Relaxed structures: Ti

Superlattices of Ti and Mo were built with (11-20) interfaces. Each has n planes of Ti and then n of Mo, and n was varied. Each stands free: its atoms and lattice relaxed, so the two kinds of layer share one in-plane lattice. The two pure crystals are given unstrained, in the same structure.

Ti (P6/mmm), relaxed in vdW-DF3-opt1 (Quantum ESPRESSO):
{"group": "P6/mmm", "cell": {"a": 4.513, "c": 2.798}, "sites": [["Ti", "1a", 0, 0, 0], ["Ti", "2d", "1/3", "2/3", 0.5]]}

TiMo (Pmmm), 1 + 1 superlattice, unstable to distortion according to a learned potential, relaxed in r2SCAN (VASP):
{"group": "Pmmm", "cell": {"a": 2.577, "b": 4.603, "c": 8.186}, "sites": [["Mo", "1a", 0, 0, 0], ["Mo", "2s", 0.5, 0, 0.3339], ["Ti", "1g", 0, 0.5, 0.5], ["Ti", "2t", 0.5, 0.5, 0.1652]]}

TiMo (Pmmm), 1 + 1 superlattice, unstable to distortion according to a learned potential, relaxed in PBEsol (Quantum ESPRESSO):
{"group": "Pmmm", "cell": {"a": 2.554, "b": 4.565, "c": 8.08}, "sites": [["Mo", "1a", 0, 0, 0], ["Mo", "2s", 0.5, 0, 0.333], ["Ti", "1g", 0, 0.5, 0.5], ["Ti", "2t", 0.5, 0.5, 0.1654]]}

TiMo (Pmmm), 1 + 1 superlattice, unstable to distortion according to a learned potential, relaxed in vdW-DF3-opt1 (Quantum ESPRESSO):
{"group": "Pmmm", "cell": {"a": 2.563, "b": 4.562, "c": 8.121}, "sites": [["Mo", "1a", 0, 0, 0], ["Mo", "2s", 0.5, 0, 0.3332], ["Ti", "1g", 0, 0.5, 0.5], ["Ti", "2t", 0.5, 0.5, 0.1654]]}

TiMo (Pmma), 2 + 2 superlattice, unstable to distortion according to a learned potential, relaxed in r2SCAN (VASP):
{"group": "Pmma", "cell": {"a": 8.008, "b": 2.6, "c": 9.361}, "sites": [["Mo", "2e", 0.25, 0, 0.3796], ["Mo", "4j", 0.0807, 0.5, 0.6273], ["Ti", "2e", 0.25, 0, 0.8722], ["Ti", "4j", 0.0856, 0.5, 0.1238]]}

TiMo (Pmma), 2 + 2 superlattice, unstable to distortion according to a learned potential, relaxed in PBEsol (Quantum ESPRESSO):
{"group": "Pmma", "cell": {"a": 7.957, "b": 2.572, "c": 9.255}, "sites": [["Mo", "2e", 0.25, 0, 0.3806], ["Mo", "4j", 0.0801, 0.5, 0.6274], ["Ti", "2e", 0.25, 0, 0.8714], ["Ti", "4j", 0.0865, 0.5, 0.1246]]}

Mo (P6/mmm), unstable to distortion according to a learned potential, relaxed in vdW-DF3-opt1 (Quantum ESPRESSO):
{"group": "P6/mmm", "cell": {"a": 4.645, "c": 2.536}, "sites": [["Mo", "1a", 0, 0, 0], ["Mo", "2d", "1/3", "2/3", 0.5]]}
